Relaxed structures: ZnGa2O4

The amount of Ti in ZnGa2O4 was varied, by putting it in place of one Zn atom in cells of 56 and 28 atoms. In each cell the atoms and the lattice relaxed.

Ti substituting for Zn in ZnGa2O4 (Fd-3m), 12.5% Ti, spin-polarized, relaxed in r2SCAN:
{"group": "P-43m", "cell": {"a": 8.358}, "sites": [["Ga", "4e", 0.3753, 0.3753, 0.6247], ["Ga", "12i", 0.1261, 0.1261, 0.6225], ["O", "4e", 0.1382, 0.1382, 0.8618], ["O", "4e", 0.3869, 0.3869, 0.3869], ["O", "12i", 0.1129, 0.1129, 0.3855], ["O", "12i", 0.1369, 0.3636, 0.6364], ["Ti", "1a", 0, 0, 0], ["Zn", "3c", 0, 0.5, 0.5], ["Zn", "4e", 0.251, 0.251, 0.251]]}

Ti substituting for Zn in ZnGa2O4 (Fd-3m), 12.5% Ti, spin-polarized, relaxed in PBEsol:
{"group": "P-43m", "cell": {"a": 8.375}, "sites": [["Ga", "4e", 0.3752, 0.3752, 0.6248], ["Ga", "12i", 0.1257, 0.1257, 0.622], ["O", "4e", 0.1339, 0.1339, 0.8661], ["O", "4e", 0.3866, 0.3866, 0.3866], ["O", "12i", 0.113, 0.113, 0.385], ["O", "12i", 0.136, 0.3626, 0.6374], ["Ti", "1a", 0, 0, 0], ["Zn", "3c", 0, 0.5, 0.5], ["Zn", "4e", 0.251, 0.251, 0.251]]}

Ti substituting for Zn in ZnGa2O4 (Fd-3m), 25% Ti, spin-polarized, relaxed in r2SCAN:
{"group": "P-4m2", "cell": {"a": 5.918, "c": 8.406}, "sites": [["Ga", "4j", 0, 0.2519, 0.3779], ["Ga", "4k", 0.2522, 0.5, 0.1276], ["O", "4j", 0, 0.2257, 0.6137], ["O", "4j", 0, 0.2773, 0.1412], ["O", "4k", 0.2274, 0.5, 0.3646], ["O", "4k", 0.2718, 0.5, 0.8879], ["Ti", "1a", 0, 0, 0], ["Zn", "1c", 0.5, 0.5, 0.5], ["Zn", "2g", 0, 0.5, 0.748]]}

Ti substituting for Zn in ZnGa2O4 (Fd-3m), 25% Ti, spin-polarized, relaxed in PBEsol:
{"group": "P-4m2", "cell": {"a": 5.943, "c": 8.395}, "sites": [["Ga", "4j", 0, 0.2511, 0.3778], ["Ga", "4k", 0.2539, 0.5, 0.1263], ["O", "4j", 0, 0.2254, 0.6149], ["O", "4j", 0, 0.2713, 0.1339], ["O", "4k", 0.2259, 0.5, 0.3623], ["O", "4k", 0.2715, 0.5, 0.8874], ["Ti", "1a", 0, 0, 0], ["Zn", "1c", 0.5, 0.5, 0.5], ["Zn", "2g", 0, 0.5, 0.7478]]}

Ti substituting for Zn in ZnGa2O4 (Fd-3m), 25% Ti, spin-polarized, relaxed in r2SCAN+D3(BJ):
{"group": "P-4m2", "cell": {"a": 5.901, "c": 8.382}, "sites": [["Ga", "4j", 0, 0.2519, 0.3779], ["Ga", "4k", 0.2523, 0.5, 0.1276], ["O", "4j", 0, 0.2259, 0.6139], ["O", "4j", 0, 0.2771, 0.1412], ["O", "4k", 0.2276, 0.5, 0.3647], ["O", "4k", 0.2716, 0.5, 0.8878], ["Ti", "1a", 0, 0, 0], ["Zn", "1c", 0.5, 0.5, 0.5], ["Zn", "2g", 0, 0.5, 0.7481]]}
